Relaxed structures: Co3NiSi4

Biaxial strain was applied to Co3NiSi4 in the (0001) plane. Positive strain is tensile. Indices refer to the conventional cell of the ordered crystal (R3). On the cubic axes of the simpler crystal in which Co and Ni aren't told apart, (0001) is of the type {111}. The atoms and the rest of the lattice relaxed, so that the only stress is the imposed one.

Co3NiSi4 (R3), -3% biaxial strain in the (0001) plane, relaxed in PBE (VASP):
{"group": "R3", "cell": {"a": 6.089, "c": 7.926}, "sites": [["Co", "9b", 0.097, 0.6959, 0.051], ["Ni", "3a", 0, 0, 0.8511], ["Si", "3a", 0, 0, 0.1575], ["Si", "9b", 0.039, 0.2694, 0.6128]]}

Co3NiSi4 (R3), -1.5% biaxial strain in the (0001) plane, relaxed in PBE (VASP):
{"group": "R3", "cell": {"a": 6.183, "c": 7.819}, "sites": [["Co", "9b", 0.0957, 0.6951, 0.0503], ["Ni", "3a", 0, 0, 0.8522], ["Si", "3a", 0, 0, 0.1579], ["Si", "9b", 0.0391, 0.2699, 0.613]]}

Co3NiSi4 (R3), +1.5% biaxial strain in the (0001) plane, relaxed in PBE (VASP):
{"group": "R3", "cell": {"a": 6.371, "c": 7.644}, "sites": [["Co", "9b", 0.0265, 0.7594, 0.6176], ["Ni", "3a", 0, 0, 0.1464], ["Si", "3a", 0, 0, 0.8402], ["Si", "9b", 0.1014, 0.3954, 0.0535]]}

Co3NiSi4 (R3), +3% biaxial strain in the (0001) plane, relaxed in PBE (VASP):
{"group": "R3", "cell": {"a": 6.465, "c": 7.57}, "sites": [["Co", "9b", 0.0253, 0.7578, 0.6182], ["Ni", "3a", 0, 0, 0.1457], ["Si", "3a", 0, 0, 0.8389], ["Si", "9b", 0.1009, 0.3946, 0.0536]]}

Co3NiSi4 (R3), +3% biaxial strain in the (0001) plane, other dimensions held, relaxed in PBE (VASP):
{"group": "R3", "cell": {"a": 6.465, "c": 7.727}, "sites": [["Co", "9b", 0.0234, 0.7577, 0.6184], ["Ni", "3a", 0, 0, 0.1441], ["Si", "3a", 0, 0, 0.8391], ["Si", "9b", 0.102, 0.3951, 0.0538]]}
